Crystal record: Al4B4N4As3P (P-6m2)

Al4B4N4As3P was modelled from AlBNAs (P-6m2; itself made from BN by substitution) by replacing 25% of the As by P in an ordered pattern.

How was it computed?
We optimised the atoms and lattice with plane-wave PBE+D3(BJ) in Quantum ESPRESSO, keeping the symmetry. We then ran mBJ (VASP) on the result. For comparison we relaxed it with the machine-learned potential MACE-MPA-0+D3(BJ).

Computing times, on virtual CPUs of a shared server
Method | k-points | One run
PBE+D3(BJ) (Quantum ESPRESSO) | 4×5×5 | 2.5 min on 2 CPUs
mBJ (VASP) | 4×5×5 | not given
HSE06 (VASP) | 2×3×3 | not given
MACE-MPA-0+D3(BJ) | n/a | under 1 s on 1 CPU
One run is the wall time to compute the 16-atom cell from scratch, at fixed geometry with those k-points, plus any analysis of its bands, orbitals and charges, which differs between methods.

The formation energy's elemental references include orthorhombic P.

Where are the atoms?
The crystal is hexagonal (P-6m2). Its primitive cell in extended XYZ format, in Å:
16
Lattice="0 0 -6.5248 3.2304 5.5953 0 3.2304 -5.5953 0" pbc="T T T"
B 0.052 -0.03 -3.262
B 1.615 -2.737 -3.262
B 1.615 2.798 -3.262
B 3.178 -0.03 -3.262
N 1.615 0.933 0
N 3.231 -1.865 0
N 3.23 3.73 0
N 4.846 0.933 0
Al 0.001 -0.001 0
Al 1.615 -2.796 0
Al 1.615 2.798 0
Al 3.229 -0.001 0
P 1.615 -0.933 -3.262
As 3.224 -3.734 -3.262
As 3.236 1.862 -3.262
As 4.846 -0.926 -3.262

What does the calculation predict?
Band gap (eV): PBE+D3(BJ) gives 0.00, mBJ gives 0.28
Formation energy (eV/atom): PBE+D3(BJ) gives −0.235, MACE-MPA-0+D3(BJ) gives −0.288
Volume per atom (Å³): PBE+D3(BJ) gives 14.74, MACE-MPA-0+D3(BJ) gives 13.38

It has no band gap in PBE+D3(BJ).

What is known of its stability?
At 0 K, MACE-MPA-0+D3(BJ) finds it unstable, with imaginary vibration at the zone centre (down to 114i cm⁻¹). Its PBE+D3(BJ) energy of mixing from AlBNAs and AlBNP in the P-6m2 structure is −4 meV/atom.